Crystal record: H16AsP3F4 (Cm)

H16AsP3F4 was modelled from H4NF (P63mc) by replacing N by P, then replacing 25% of the P by As in an ordered pattern.

Method
Structure relaxed by PBE+D3(BJ) in our DFT code. Also run on that structure: the hybrid HSE06@PBE (GPAW). Relaxed separately: the machine-learned potential SevenNet-l3i5+D3(BJ).

Computing times, on virtual CPUs of a shared Intel Xeon (Granite Rapids) server
Method | k-points | One run
PBE+D3(BJ) (our DFT code) | 4×4×4 | 2.3 min on 1 CPU
r2SCAN+D3(BJ)-ATM (our DFT code) | 4×4×4 | 1.8 min on 1 CPU
HSE06@PBE (GPAW) | 2×2×2 | not given
SevenNet-l3i5+D3(BJ) | n/a | under 1 s on 1 CPU
One run is the wall time to compute the 24-atom cell from scratch, at fixed geometry with those k-points, plus any analysis of its bands, orbitals and charges, which differs between methods.

The formation energy's elemental references include orthorhombic P.

Properties
Property | PBE+D3(BJ) | HSE06@PBE | SevenNet-l3i5+D3(BJ)
Band gap (eV) | 5.11 | 6.15 | n/a
Formation energy (eV/atom) | −0.482 | n/a | −0.418
Volume per atom (Å³) | 23.38 | n/a | 20.03
Harmonic-mean electron mass (m_e) | 0.620 | n/a | n/a

In PBE+D3(BJ) the gap is direct in this ordered cell.

Structure
Monoclinic, Cm (No. 8), with a = 21.497 Å, b = 5.832 Å, c = 10.130 Å, β = 117.9°
H 2a (0.0279, 0, 0.5776), 2a (0.5323, 0, 0.0732), 4b (0.0288, 0.183, 0.7606), 4b (0.0310, 0.317, 0.2542), 2a (0.9334, 0, 0.2665), 2a (0.4267, 0, 0.7614), 2a (0.1749, 0, 0.8378), 2a (0.6779, 0, 0.3482), 4b (0.2778, 0.307, 0.0474), 4b (0.2812, 0.183, 0.5525), 2a (0.7782, 0, 0.2401), 2a (0.2796, 0, 0.7331)
As 2a (0.8194, 0, 0.1526)
P 2a (0.3182, 0, 0.6510), 2a (0.0660, 0, 0.7363), 2a (0.5690, 0, 0.2321)
F 2a (0.9845, 0, 0.3181), 2a (0.4783, 0, 0.8134), 2a (0.2264, 0, 0.8846), 2a (0.7293, 0, 0.4042)